Triclinic Cd5STeSe3 from first principles

Cd5STeSe3 was modelled from Zn5STe4 (I-4; itself made from ZnTe by substitution) by replacing Zn by Cd, then replacing 75% of the Te by Se in an ordered pattern.

HSE06: hybrid DFT (our DFT code), gave the structure
r2SCAN: meta-GGA DFT (our DFT code), relaxed for itself
PET-OMAD-S: machine-learned potential, relaxed for itself

Computing times, on virtual CPUs of a shared AMD EPYC server
Method | k-points | One run
HSE06 (our DFT code) | 3×3×3 | 97 s on 2 CPUs
r2SCAN (our DFT code) | 5×5×5 | 3.1 min on 2 CPUs
PET-OMAD-S | n/a | under 1 s on 1 CPU
One run is the wall time to compute the 10-atom cell from scratch, at fixed geometry with those k-points, plus any analysis of its bands, orbitals and charges, which differs between methods. Semilocal runs correct the energies, forces and stresses of HSE06 (our DFT code) for a coarse k-mesh, and a single run's time leaves them out.

Spin-orbit coupling is left out of the properties listed below, though the crystal holds Te. The formation energy's elemental references include the S8 molecule. The HSE06 k-mesh is coarse, which can put its gap about 0.05 eV off.

Method | Band gap (eV) | Formation energy (eV/atom) | Volume per atom (Å³) | Bulk modulus (GPa)
HSE06 | 1.51 | −0.728 | 29.39 | n/a
r2SCAN | 1.09 | −0.727 | 29.27 | n/a
PET-OMAD-S | n/a | −0.533 | 28.50 | 50

In HSE06 the gap is direct. WC in the program GPAW disagrees on the band gap, giving 0.45 eV. BEEF-vdW typically makes a semiconductor's gap 0.9 eV too narrow. BEEF-vdW in the program VASP disagrees on the band gap, giving 0.55 eV.

At 0 K, HSE06 finds no imaginary vibration at the zone centre. Its HSE06 energy of mixing from Cd5STe4 and Cd5SSe4 in the I-4 structure is +5 meV/atom.

The crystal is triclinic (P1). Its primitive cell in POSCAR format:
Cd5STeSe3
1.0
-3.0886 -6.9021 -0.0023
-3.0885 6.9021 0.0014
3.0876 -0.0018 -6.8941
S Cd Se Te
1 5 3 1
Direct
0.2457 0.7483 0.4956
0.2962 0.8943 0.208
0.903 0.6826 0.5954
0.5226 0.5201 0.0124
0.1128 0.3231 0.39
0.666 0.0804 0.794
0.8534 0.5476 0.9023
0.4529 0.3474 0.2998
0.6498 0.9566 0.1045
0.0477 0.1495 0.6979